Relaxed structures: Be2H4BNO3F2

In Be2H4BNO3F2, one B atom in 4 was replaced by Si, Ge or Sn. All runs used one cell of 52 atoms, in which the atoms and the lattice relaxed.

Be2H4BNO3F2 (R3), relaxed in HSE06+D3 (VASP):
{"group": "R3", "cell": {"a": 4.431, "c": 19.187}, "sites": [["B", "3a", 0, 0, 0.4997], ["Be", "3a", 0, 0, 0.1967], ["Be", "3a", 0, 0, 0.8052], ["F", "3a", 0, 0, 0.275], ["F", "3a", 0, 0, 0.7239], ["H", "3a", 0, 0, 0.9483], ["H", "9b", 0.2051, 0.7916, 0.6849], ["N", "3a", 0, 0, 0.0011], ["O", "9b", 0.0011, 0.6917, 0.4996]]}

Si substituting for B in Be2H4BNO3F2 (R3), 1 in 4, spin-polarized, relaxed in HSE06+D3 (VASP):
{"group": "R3", "cell": {"a": 8.95, "c": 19.371}, "sites": [["B", "9b", 0.1637, 0.8298, 0.3287], ["Be", "3a", 0, 0, 0.3003], ["Be", "3a", 0, 0, 0.6913], ["Be", "9b", 0.0022, 0.4984, 0.3036], ["Be", "9b", 0.1718, 0.3476, 0.0278], ["F", "3a", 0, 0, 0.2201], ["F", "3a", 0, 0, 0.7689], ["F", "9b", 0.1668, 0.3382, 0.5566], ["F", "9b", 0.1716, 0.8173, 0.1054], ["H", "3a", 0, 0, 0.4522], ["H", "9b", 0.0177, 0.5085, 0.4485], ["H", "9b", 0.0399, 0.7701, 0.8526], ["H", "9b", 0.0412, 0.2686, 0.8533], ["H", "9b", 0.0606, 0.1255, 0.521], ["H", "9b", 0.2096, 0.1049, 0.1801], ["N", "3a", 0, 0, 0.5044], ["N", "9b", 0.0048, 0.5028, 0.5005], ["O", "9b", 0.0004, 0.1703, 0.0027], ["O", "9b", 0.0105, 0.6768, 0.3296], ["O", "9b", 0.0182, 0.1792, 0.3283], ["O", "9b", 0.1707, 0.4873, 0.3278], ["Si", "3a", 0, 0, 0.0322]]}

Si substituting for B in Be2H4BNO3F2 (R3), 1 in 4, spin-polarized, relaxed in rVV10 (our DFT code):
{"group": "R3", "cell": {"a": 9.048, "c": 19.418}, "sites": [["B", "9b", 0.1637, 0.8298, 0.3291], ["Be", "3a", 0, 0, 0.3002], ["Be", "3a", 0, 0, 0.6921], ["Be", "9b", 0.0021, 0.4983, 0.3041], ["Be", "9b", 0.172, 0.3482, 0.0286], ["F", "3a", 0, 0, 0.2193], ["F", "3a", 0, 0, 0.7704], ["F", "9b", 0.1666, 0.3385, 0.5564], ["F", "9b", 0.1721, 0.816, 0.1068], ["H", "3a", 0, 0, 0.4518], ["H", "9b", 0.0189, 0.5097, 0.4473], ["H", "9b", 0.039, 0.7695, 0.8521], ["H", "9b", 0.0416, 0.2685, 0.8528], ["H", "9b", 0.0601, 0.1256, 0.5211], ["H", "9b", 0.2098, 0.1057, 0.1792], ["N", "3a", 0, 0, 0.5044], ["N", "9b", 0.0052, 0.5036, 0.4998], ["O", "9b", 0.0005, 0.1706, 0.0036], ["O", "9b", 0.0106, 0.6768, 0.3301], ["O", "9b", 0.0182, 0.1792, 0.3285], ["O", "9b", 0.1706, 0.4873, 0.3284], ["Si", "3a", 0, 0, 0.0337]]}

Si substituting for B in Be2H4BNO3F2 (R3), 1 in 4, spin-polarized, relaxed in r2SCAN+D3(BJ) (our DFT code):
{"group": "R3", "cell": {"a": 8.965, "c": 19.104}, "sites": [["B", "9b", 0.1637, 0.8297, 0.3299], ["Be", "3a", 0, 0, 0.3012], ["Be", "3a", 0, 0, 0.6926], ["Be", "9b", 0.0023, 0.4985, 0.3039], ["Be", "9b", 0.1716, 0.3472, 0.0292], ["F", "3a", 0, 0, 0.2202], ["F", "3a", 0, 0, 0.7713], ["F", "9b", 0.1669, 0.3377, 0.5561], ["F", "9b", 0.1706, 0.8179, 0.1079], ["H", "3a", 0, 0, 0.4502], ["H", "9b", 0.0175, 0.5078, 0.4464], ["H", "9b", 0.0403, 0.7695, 0.8514], ["H", "9b", 0.0414, 0.2688, 0.8524], ["H", "9b", 0.0604, 0.1255, 0.52], ["H", "9b", 0.2091, 0.1042, 0.1788], ["N", "3a", 0, 0, 0.5032], ["N", "9b", 0.0043, 0.5023, 0.4992], ["O", "9b", 0.0006, 0.1703, 0.0033], ["O", "9b", 0.0106, 0.6767, 0.3307], ["O", "9b", 0.0182, 0.1791, 0.3298], ["O", "9b", 0.1706, 0.4873, 0.3288], ["Si", "3a", 0, 0, 0.0334]]}

Si substituting for B in Be2H4BNO3F2 (R3), 1 in 4, spin-polarized, relaxed in r2SCAN+rVV10 (our DFT code):
{"group": "R3", "cell": {"a": 8.969, "c": 19.015}, "sites": [["B", "9b", 0.1637, 0.8297, 0.33], ["Be", "3a", 0, 0, 0.3013], ["Be", "3a", 0, 0, 0.6928], ["Be", "9b", 0.0026, 0.4987, 0.3037], ["Be", "9b", 0.1715, 0.347, 0.0294], ["F", "3a", 0, 0, 0.2201], ["F", "3a", 0, 0, 0.7719], ["F", "9b", 0.167, 0.3371, 0.5555], ["F", "9b", 0.1702, 0.8186, 0.1085], ["H", "3a", 0, 0, 0.4492], ["H", "9b", 0.0166, 0.5068, 0.4458], ["H", "9b", 0.0405, 0.7696, 0.851], ["H", "9b", 0.0409, 0.2685, 0.8521], ["H", "9b", 0.0607, 0.1256, 0.5194], ["H", "9b", 0.209, 0.1036, 0.1788], ["N", "3a", 0, 0, 0.5026], ["N", "9b", 0.0041, 0.5018, 0.499], ["O", "9b", 0.0007, 0.1703, 0.003], ["O", "9b", 0.0106, 0.6767, 0.3308], ["O", "9b", 0.0183, 0.1791, 0.3301], ["O", "9b", 0.1706, 0.4873, 0.3288], ["Si", "3a", 0, 0, 0.0332]]}

Ge substituting for B in Be2H4BNO3F2 (R3), 1 in 4, spin-polarized, relaxed in HSE06+D3 (VASP):
{"group": "R3", "cell": {"a": 8.995, "c": 19.243}, "sites": [["B", "9b", 0.1626, 0.8286, 0.3292], ["Be", "3a", 0, 0, 0.3014], ["Be", "3a", 0, 0, 0.691], ["Be", "9b", 0.0044, 0.4992, 0.3039], ["Be", "9b", 0.1714, 0.3488, 0.0279], ["F", "3a", 0, 0, 0.2204], ["F", "3a", 0, 0, 0.7694], ["F", "9b", 0.1664, 0.3353, 0.5562], ["F", "9b", 0.1666, 0.8179, 0.1063], ["Ge", "3a", 0, 0, 0.0402], ["H", "3a", 0, 0, 0.4503], ["H", "9b", 0.0215, 0.5092, 0.4505], ["H", "9b", 0.0387, 0.2646, 0.8557], ["H", "9b", 0.0391, 0.7724, 0.8548], ["H", "9b", 0.0612, 0.1249, 0.5198], ["H", "9b", 0.2144, 0.1061, 0.1829], ["N", "3a", 0, 0, 0.5029], ["N", "9b", 0.0086, 0.5038, 0.5029], ["O", "9b", 0.0009, 0.1778, 0.0022], ["O", "9b", 0.0101, 0.6765, 0.3299], ["O", "9b", 0.0203, 0.1791, 0.3298], ["O", "9b", 0.1726, 0.4871, 0.3276]]}

Ge substituting for B in Be2H4BNO3F2 (R3), 1 in 4, spin-polarized, relaxed in rVV10 (our DFT code):
{"group": "R3", "cell": {"a": 9.099, "c": 19.237}, "sites": [["B", "9b", 0.1625, 0.8284, 0.3298], ["Be", "3a", 0, 0, 0.3019], ["Be", "3a", 0, 0, 0.6919], ["Be", "9b", 0.0047, 0.4995, 0.304], ["Be", "9b", 0.171, 0.3487, 0.0287], ["F", "3a", 0, 0, 0.22], ["F", "3a", 0, 0, 0.7711], ["F", "9b", 0.1658, 0.8184, 0.108], ["F", "9b", 0.1662, 0.3341, 0.5553], ["Ge", "3a", 0, 0, 0.0426], ["H", "3a", 0, 0, 0.4482], ["H", "9b", 0.0215, 0.5091, 0.4493], ["H", "9b", 0.0386, 0.2639, 0.8553], ["H", "9b", 0.0388, 0.7722, 0.8543], ["H", "9b", 0.0614, 0.1249, 0.5183], ["H", "9b", 0.2147, 0.1061, 0.1825], ["N", "3a", 0, 0, 0.5014], ["N", "9b", 0.0089, 0.504, 0.5023], ["O", "9b", 0.0014, 0.179, 0.002], ["O", "9b", 0.0102, 0.6765, 0.3304], ["O", "9b", 0.0205, 0.179, 0.3306], ["O", "9b", 0.1728, 0.4871, 0.3281]]}

Ge substituting for B in Be2H4BNO3F2 (R3), 1 in 4, spin-polarized, relaxed in r2SCAN+D3(BJ) (our DFT code):
{"group": "R3", "cell": {"a": 9.01, "c": 18.924}, "sites": [["B", "9b", 0.1626, 0.8286, 0.3304], ["Be", "3a", 0, 0, 0.3024], ["Be", "3a", 0, 0, 0.6924], ["Be", "9b", 0.0046, 0.4996, 0.3039], ["Be", "9b", 0.171, 0.3479, 0.0292], ["F", "3a", 0, 0, 0.2204], ["F", "3a", 0, 0, 0.772], ["F", "9b", 0.1652, 0.8195, 0.1091], ["F", "9b", 0.1665, 0.334, 0.5551], ["Ge", "3a", 0, 0, 0.0417], ["H", "3a", 0, 0, 0.4473], ["H", "9b", 0.0198, 0.5071, 0.4482], ["H", "9b", 0.0385, 0.2641, 0.8547], ["H", "9b", 0.0396, 0.7721, 0.8533], ["H", "9b", 0.0613, 0.1248, 0.5179], ["H", "9b", 0.2142, 0.1051, 0.1821], ["N", "3a", 0, 0, 0.5008], ["N", "9b", 0.0081, 0.503, 0.5016], ["O", "9b", 0.0011, 0.1778, 0.0023], ["O", "9b", 0.0102, 0.6764, 0.3309], ["O", "9b", 0.0203, 0.179, 0.3315], ["O", "9b", 0.1725, 0.4871, 0.3285]]}

Ge substituting for B in Be2H4BNO3F2 (R3), 1 in 4, spin-polarized, relaxed in r2SCAN+rVV10 (our DFT code):
{"group": "R3", "cell": {"a": 9.014, "c": 18.825}, "sites": [["B", "9b", 0.1627, 0.8286, 0.3308], ["Be", "3a", 0, 0, 0.3029], ["Be", "3a", 0, 0, 0.6927], ["Be", "9b", 0.0048, 0.4998, 0.3038], ["Be", "9b", 0.1708, 0.3476, 0.0296], ["F", "3a", 0, 0, 0.2205], ["F", "3a", 0, 0, 0.7728], ["F", "9b", 0.0001, 0.5001, 0.2212], ["F", "9b", 0.1646, 0.8205, 0.1099], ["Ge", "3a", 0, 0, 0.0416], ["H", "3a", 0, 0, 0.4462], ["H", "9b", 0.0185, 0.5058, 0.4477], ["H", "9b", 0.038, 0.2639, 0.8546], ["H", "9b", 0.04, 0.7722, 0.853], ["H", "9b", 0.0618, 0.1249, 0.5173], ["H", "9b", 0.2139, 0.1042, 0.1823], ["N", "3a", 0, 0, 0.5001], ["N", "9b", 0.0077, 0.5023, 0.5015], ["O", "9b", 0.0012, 0.1778, 0.002], ["O", "9b", 0.0102, 0.6764, 0.3312], ["O", "9b", 0.0204, 0.179, 0.3322], ["O", "9b", 0.1725, 0.4871, 0.3287]]}

Sn substituting for B in Be2H4BNO3F2 (R3), 1 in 4, spin-polarized, relaxed in HSE06+D3 (VASP):
{"group": "R3", "cell": {"a": 9.04, "c": 19.227}, "sites": [["B", "9b", 0.1613, 0.8273, 0.3288], ["Be", "3a", 0, 0, 0.3033], ["Be", "3a", 0, 0, 0.6891], ["Be", "9b", 0.0065, 0.4993, 0.3026], ["Be", "9b", 0.1682, 0.3462, 0.0246], ["F", "3a", 0, 0, 0.2221], ["F", "3a", 0, 0, 0.7679], ["F", "9b", 0.0044, 0.5146, 0.771], ["F", "9b", 0.0055, 0.5024, 0.2206], ["H", "3a", 0, 0, 0.4451], ["H", "9b", 0.0323, 0.5136, 0.4539], ["H", "9b", 0.0349, 0.2571, 0.8595], ["H", "9b", 0.0362, 0.7756, 0.8582], ["H", "9b", 0.062, 0.9378, 0.5152], ["H", "9b", 0.2196, 0.4435, 0.8526], ["N", "3a", 0, 0, 0.4978], ["N", "9b", 0.0167, 0.5072, 0.5062], ["O", "9b", 0.0006, 0.6574, 0.9942], ["O", "9b", 0.0223, 0.1789, 0.3321], ["O", "9b", 0.1507, 0.4834, 0.6657], ["O", "9b", 0.175, 0.4869, 0.3262], ["Sn", "3a", 0, 0, 0.0542]]}

Sn substituting for B in Be2H4BNO3F2 (R3), 1 in 4, spin-polarized, relaxed in rVV10 (our DFT code):
{"group": "R3", "cell": {"a": 9.142, "c": 19.297}, "sites": [["B", "9b", 0.1613, 0.8271, 0.3289], ["Be", "3a", 0, 0, 0.3028], ["Be", "3a", 0, 0, 0.6901], ["Be", "9b", 0.0064, 0.4989, 0.3029], ["Be", "9b", 0.1679, 0.3463, 0.0248], ["F", "3a", 0, 0, 0.2208], ["F", "3a", 0, 0, 0.7695], ["F", "9b", 0.0024, 0.5129, 0.7718], ["F", "9b", 0.0069, 0.5023, 0.2202], ["H", "3a", 0, 0, 0.4434], ["H", "9b", 0.0341, 0.7745, 0.8584], ["H", "9b", 0.0349, 0.516, 0.4536], ["H", "9b", 0.0358, 0.256, 0.8599], ["H", "9b", 0.0615, 0.1242, 0.514], ["H", "9b", 0.2204, 0.4424, 0.8522], ["N", "3a", 0, 0, 0.4965], ["N", "9b", 0.0182, 0.5093, 0.5063], ["O", "9b", 0.0003, 0.1832, 0.9985], ["O", "9b", 0.0004, 0.6573, 0.9944], ["O", "9b", 0.0224, 0.1788, 0.3317], ["O", "9b", 0.175, 0.4869, 0.327], ["Sn", "3a", 0, 0, 0.0567]]}

Sn substituting for B in Be2H4BNO3F2 (R3), 1 in 4, spin-polarized, relaxed in r2SCAN+D3(BJ) (our DFT code):
{"group": "R3", "cell": {"a": 9.054, "c": 18.994}, "sites": [["B", "9b", 0.1613, 0.8272, 0.3296], ["Be", "3a", 0, 0, 0.304], ["Be", "3a", 0, 0, 0.6905], ["Be", "9b", 0.0068, 0.4994, 0.3025], ["Be", "9b", 0.1677, 0.3454, 0.0252], ["F", "3a", 0, 0, 0.222], ["F", "3a", 0, 0, 0.7702], ["F", "9b", 0.0066, 0.5147, 0.7725], ["F", "9b", 0.0079, 0.504, 0.2198], ["H", "3a", 0, 0, 0.442], ["H", "9b", 0.032, 0.5126, 0.4529], ["H", "9b", 0.0352, 0.2558, 0.8598], ["H", "9b", 0.0355, 0.7746, 0.8577], ["H", "9b", 0.062, 0.938, 0.513], ["H", "9b", 0.219, 0.4431, 0.8526], ["N", "3a", 0, 0, 0.4954], ["N", "9b", 0.017, 0.5075, 0.5061], ["O", "9b", 0.0002, 0.1825, 0.998], ["O", "9b", 0.0005, 0.6574, 0.9948], ["O", "9b", 0.0224, 0.1789, 0.3332], ["O", "9b", 0.1748, 0.4869, 0.3273], ["Sn", "3a", 0, 0, 0.055]]}

Sn substituting for B in Be2H4BNO3F2 (R3), 1 in 4, spin-polarized, relaxed in r2SCAN+rVV10 (our DFT code):
{"group": "R3", "cell": {"a": 9.058, "c": 18.899}, "sites": [["B", "9b", 0.1613, 0.8272, 0.3299], ["Be", "3a", 0, 0, 0.3041], ["Be", "3a", 0, 0, 0.6909], ["Be", "9b", 0.0069, 0.4995, 0.3025], ["Be", "9b", 0.1676, 0.3453, 0.0254], ["F", "3a", 0, 0, 0.2219], ["F", "3a", 0, 0, 0.771], ["F", "9b", 0.0075, 0.5147, 0.7732], ["F", "9b", 0.0084, 0.5048, 0.2193], ["H", "3a", 0, 0, 0.4413], ["H", "9b", 0.0309, 0.5111, 0.4524], ["H", "9b", 0.0346, 0.2552, 0.8597], ["H", "9b", 0.0358, 0.7747, 0.8573], ["H", "9b", 0.0617, 0.9376, 0.5127], ["H", "9b", 0.2182, 0.4431, 0.8528], ["N", "3a", 0, 0, 0.495], ["N", "9b", 0.0169, 0.5069, 0.5059], ["O", "9b", 0.0004, 0.1826, 0.9977], ["O", "9b", 0.0004, 0.6574, 0.9952], ["O", "9b", 0.0224, 0.1788, 0.3336], ["O", "9b", 0.1748, 0.4869, 0.3275], ["Sn", "3a", 0, 0, 0.055]]}
